Relaxed structures: ScIn2AlN4

The outermost plane of N on both faces of a (010) film of ScIn2AlN4 was replaced by P, As or Sb. The film has 40 atoms in its cell. They relaxed, at the in-plane lattice that an earlier step gave it.

A (010) film of ScIn2AlN4, about 8 Å thick (on the ordered crystal's own axes), relaxed in PBEsol:
40
Lattice="10.9297 -0.0001 0 -0.0181 5.8938 0 0 0 19.8384" pbc="T T F"
Sc 2.652 0.947 6.42
N 2.151 4.892 6.364
N 7.294 4.958 6.536
N 4.61 0.822 6.588
In 8.343 0.844 6.61
N 10.4 1.048 6.657
In 0.132 4.962 6.709
Al 5.537 5.208 6.906
In 2.77 3.915 8.14
Al 0.043 1.948 8.232
N 1.96 1.898 8.163
In 5.391 1.977 8.177
N 7.517 2.008 8.172
N 10.211 3.708 8.192
Sc 8.093 3.949 8.15
N 4.935 4.085 8.289
N 4.778 0.84 9.919
Sc 2.663 0.964 9.919
In 8.241 1.01 9.919
N 10.434 1.114 9.919
N 2.07 4.889 9.919
N 7.421 4.894 9.919
In 10.871 4.855 9.919
Al 5.495 4.971 9.919
N 4.935 4.085 11.549
Al 0.043 1.948 11.607
N 10.211 3.708 11.646
N 1.96 1.898 11.676
In 5.391 1.977 11.661
N 7.517 2.008 11.666
In 2.77 3.915 11.699
Sc 8.093 3.949 11.688
Al 5.537 5.208 12.933
In 0.132 4.962 13.13
In 8.343 0.844 13.229
N 10.4 1.048 13.181
N 4.61 0.822 13.251
N 7.294 4.958 13.302
Sc 2.652 0.947 13.419
N 2.151 4.892 13.475

A (010) film of ScIn2AlN4, about 8 Å thick (on the ordered crystal's own axes), with P for the outermost N, relaxed in PBEsol:
40
Lattice="10.9297 -0.0001 0 -0.0181 5.8938 0 0 0 20.1108" pbc="T T F"
P 2.319 4.381 5.833
P 7.331 4.789 5.882
Sc 2.513 1.286 6.53
In 8.449 0.97 6.62
In 0.064 4.842 6.709
N 4.418 0.929 6.803
N 10.538 0.998 6.846
Al 5.266 5.235 6.925
In 5.427 2.042 8.284
N 7.568 2.01 8.272
Sc 8.131 3.939 8.298
In 2.754 3.951 8.304
Al 0.048 1.933 8.416
N 1.958 1.914 8.39
N 10.206 3.695 8.352
N 4.945 4.157 8.437
N 4.882 0.917 10.055
Sc 2.759 0.972 10.055
In 8.234 1.021 10.055
N 10.401 1.102 10.055
N 2.059 4.924 10.055
N 7.455 4.892 10.055
In 10.856 4.876 10.055
Al 5.534 5.027 10.055
Al 0.048 1.933 11.695
N 1.958 1.914 11.721
N 4.945 4.157 11.674
In 5.427 2.042 11.827
N 7.568 2.01 11.838
N 10.206 3.695 11.759
Sc 8.131 3.939 11.813
In 2.754 3.951 11.807
Al 5.266 5.235 13.185
N 4.418 0.929 13.308
N 10.538 0.998 13.264
In 0.064 4.842 13.401
In 8.449 0.97 13.491
Sc 2.513 1.286 13.581
P 7.331 4.789 14.229
P 2.319 4.381 14.278

A (010) film of ScIn2AlN4, about 8 Å thick (on the ordered crystal's own axes), with As for the outermost N, relaxed in PBEsol:
40
Lattice="10.9297 -0.0001 0 -0.0181 5.8938 0 0 0 20.1108" pbc="T T F"
As 2.333 4.288 5.706
As 7.357 4.772 5.735
Sc 2.459 1.313 6.549
In 8.492 1.014 6.593
In 0.028 4.823 6.687
N 4.376 0.927 6.815
N 10.592 1.005 6.848
Al 5.222 5.231 6.912
In 5.43 2.037 8.268
N 7.576 2.01 8.262
Sc 8.132 3.94 8.3
In 2.755 3.962 8.302
Al 0.051 1.94 8.432
N 1.955 1.934 8.416
N 10.2 3.698 8.362
N 4.953 4.157 8.436
N 4.905 0.923 10.055
Sc 2.781 0.98 10.055
In 8.225 1.025 10.055
N 10.389 1.103 10.055
N 2.064 4.937 10.055
N 7.459 4.891 10.055
In 10.86 4.886 10.055
Al 5.54 5.028 10.055
Al 0.051 1.94 11.679
N 1.955 1.934 11.695
N 10.2 3.698 11.748
N 4.953 4.157 11.674
In 5.43 2.037 11.842
N 7.576 2.01 11.849
Sc 8.132 3.94 11.81
In 2.755 3.962 11.809
Al 5.222 5.231 13.199
N 4.376 0.927 13.296
N 10.592 1.005 13.263
In 0.028 4.823 13.424
In 8.492 1.014 13.518
Sc 2.459 1.313 13.561
As 2.333 4.288 14.405
As 7.357 4.772 14.376

A (010) film of ScIn2AlN4, about 8 Å thick (on the ordered crystal's own axes), with Sb for the outermost N, relaxed in PBEsol:
40
Lattice="10.9297 -0.0001 0 -0.0181 5.8938 0 0 0 20.1108" pbc="T T F"
Sb 2.32 4.18 5.468
Sb 7.465 4.762 5.455
In 8.588 1.18 6.526
Sc 2.369 1.276 6.59
In 10.804 4.796 6.608
N 4.326 0.9 6.833
N 10.685 1.026 6.857
Al 5.141 5.191 6.889
In 5.436 2.011 8.245
N 7.59 2.017 8.248
In 2.746 3.97 8.29
Sc 8.139 3.951 8.315
N 10.194 3.709 8.385
N 4.966 4.137 8.434
Al 0.063 1.96 8.457
N 1.96 1.961 8.453
N 4.939 0.919 10.055
Sc 2.816 0.988 10.055
In 8.22 1.033 10.055
N 10.379 1.109 10.055
N 7.461 4.898 10.055
In 10.879 4.907 10.055
N 2.082 4.952 10.055
Al 5.544 5.017 10.055
Al 0.063 1.96 11.653
N 1.96 1.961 11.658
N 10.194 3.709 11.725
N 4.966 4.137 11.677
In 2.746 3.97 11.821
Sc 8.139 3.951 11.796
In 5.436 2.011 11.866
N 7.59 2.017 11.863
Al 5.141 5.191 13.222
N 4.326 0.9 13.278
N 10.685 1.026 13.254
Sc 2.369 1.276 13.521
In 10.804 4.796 13.503
In 8.588 1.18 13.585
Sb 2.32 4.18 14.643
Sb 7.465 4.762 14.656
